Ag2HgSiSe2Te2 (Cm)

This crystal was modelled from Ag2HgSiSe2Te2 (Fmm2) by rearranging the Se and Te atoms into a pattern of space group Cm.

Method
We optimised the atoms and lattice with plane-wave r2SCAN in VASP, keeping the symmetry. We then ran the hybrid HSE06 (VASP) on the result. For comparison we relaxed it with PBEsol (VASP) and the machine-learned potential PET-MAD-S 1.6.

Computing times, on virtual CPUs of a shared AMD EPYC server
Method | k-points | One run
r2SCAN (VASP) | 5×5×4 | 3.8 min on 12 CPUs
PBEsol (VASP) | 5×5×4 | 3 min on 8 CPUs
TM (VASP) | 5×5×4 | 5.3 min on 8 CPUs
HSE06 (VASP) | 3×3×2 | 14 min on 16 CPUs
PET-MAD-S 1.6 | n/a | under 1 s on 1 CPU
One run is the wall time to compute the 16-atom cell from scratch, at fixed geometry with those k-points, plus any analysis of its bands, orbitals and charges, which differs between methods.

Spin-orbit coupling is left out of the properties listed below, though the crystal holds Hg and Te.

Properties
Property | Method and value
Band gap (eV) | r2SCAN gives 0.18, HSE06 gives 0.66, PBEsol gives 0.00
Formation energy (eV/atom) | r2SCAN gives −0.215, PBEsol gives −0.139, PET-MAD-S 1.6 gives −0.217
Volume per atom (Å³) | r2SCAN gives 28.53, PBEsol gives 27.72, PET-MAD-S 1.6 gives 28.64
Bulk modulus (GPa) | PET-MAD-S 1.6 gives 44

The r2SCAN gap is so narrow that the bands may be crossed or inverted.

Stability
At 0 K, PET-MAD-S 1.6 finds no imaginary vibration at the zone centre.

Structure
Monoclinic, Cm (No. 8), with a = 12.250 Å, b = 8.618 Å, c = 8.649 Å, β = 90.9°
Si 2a (0.2425, 0, 0.487), 2a (0.7363, 0, 0.984)
Se 2a (0.1311, 0, 0.273), 2a (0.6315, 0, 0.764), 4b (0.3535, 0.216, 0.508)
Te 2a (0.1072, 0, 0.708), 2a (0.6096, 0, 0.216), 4b (0.3649, 0.272, 0.010)
Ag 4b (0.4911, 0.269, 0.283), 4b (0.4891, 0.229, 0.753)
Hg 2a (0.7434, 0, 0.483), 2a (0.2379, 0, 0.978)

Ag has 2 Se at 2.63 to 2.67 and 2 Te at 2.74 to 2.80 Å.